Relaxed structures: Sc2Zn5In

In Sc2Zn5In, every In atom was replaced by Ga, Cd, Hg or Pb. Each began in the structure of Sc2Zn5In, and the atoms and the lattice relaxed within its symmetry.

Sc2Zn5In (Amm2), unstable to distortion according to a learned potential, relaxed in PBEsol (VASP):
{"group": "Amm2", "cell": {"a": 4.397, "b": 5.882, "c": 10.396}, "sites": [["In", "2b", 0.5, 0, 0.1858], ["Sc", "2a", 0, 0, 0.0084], ["Sc", "2b", 0.5, 0, 0.6653], ["Zn", "2a", 0, 0, 0.4896], ["Zn", "4d", 0, 0.2358, 0.7674], ["Zn", "4e", 0.5, 0.2472, 0.42]]}

Sc2Zn5Ga (Amm2), relaxed in PBEsol (VASP):
{"group": "Amm2", "cell": {"a": 4.315, "b": 5.719, "c": 10.281}, "sites": [["Ga", "2b", 0.5, 0, 0.1833], ["Sc", "2a", 0, 0, 0.0149], ["Sc", "2b", 0.5, 0, 0.6664], ["Zn", "2a", 0, 0, 0.4927], ["Zn", "4d", 0, 0.2495, 0.7659], ["Zn", "4e", 0.5, 0.2439, 0.4174]]}

Sc2Zn5Cd (Amm2), relaxed in PBEsol (VASP):
{"group": "Amm2", "cell": {"a": 4.348, "b": 6.31, "c": 9.718}, "sites": [["Cd", "2b", 0.5, 0, 0.167], ["Sc", "2a", 0, 0, 0.9739], ["Sc", "2b", 0.5, 0, 0.7025], ["Zn", "2a", 0, 0, 0.5118], ["Zn", "4d", 0, 0.2207, 0.2514], ["Zn", "4e", 0.5, 0.21, 0.4329]]}

Sc2Zn5Hg (Amm2), relaxed in PBEsol (VASP):
{"group": "Amm2", "cell": {"a": 4.378, "b": 5.818, "c": 10.48}, "sites": [["Hg", "2b", 0.5, 0, 0.1881], ["Sc", "2a", 0, 0, 0.0181], ["Sc", "2b", 0.5, 0, 0.6582], ["Zn", "2a", 0, 0, 0.4853], ["Zn", "4d", 0, 0.2318, 0.7706], ["Zn", "4e", 0.5, 0.2484, 0.9165]]}

Sc2Zn5Pb (Amm2), relaxed in PBEsol (VASP):
{"group": "Amm2", "cell": {"a": 4.246, "b": 5.771, "c": 11.493}, "sites": [["Pb", "2b", 0.5, 0, 0.194], ["Sc", "2a", 0, 0, 0.0161], ["Sc", "2b", 0.5, 0, 0.6454], ["Zn", "2a", 0, 0, 0.4732], ["Zn", "4d", 0, 0.2179, 0.7809], ["Zn", "4e", 0.5, 0.2479, 0.9167]]}

Sc2Zn5Hg (Amm2), held on the lattice of Sc2Zn5In, relaxed in r2SCAN (VASP):
{"group": "Amm2", "cell": {"a": 4.42, "b": 5.925, "c": 10.521}, "sites": [["Hg", "2b", 0.5, 0, 0.1859], ["Sc", "2a", 0, 0, 0.0155], ["Sc", "2b", 0.5, 0, 0.6614], ["Zn", "2a", 0, 0, 0.4863], ["Zn", "4d", 0, 0.2336, 0.7706], ["Zn", "4e", 0.5, 0.246, 0.4167]]}

Sc2Zn5Hg (Amm2), held on the lattice of Sc2Zn5In, relaxed in PBEsol (VASP):
{"group": "Amm2", "cell": {"a": 4.396, "b": 5.882, "c": 10.398}, "sites": [["Hg", "2b", 0.5, 0, 0.1836], ["Sc", "2a", 0, 0, 0.0133], ["Sc", "2b", 0.5, 0, 0.6638], ["Zn", "2a", 0, 0, 0.4894], ["Zn", "4d", 0, 0.2365, 0.7691], ["Zn", "4e", 0.5, 0.2446, 0.4178]]}
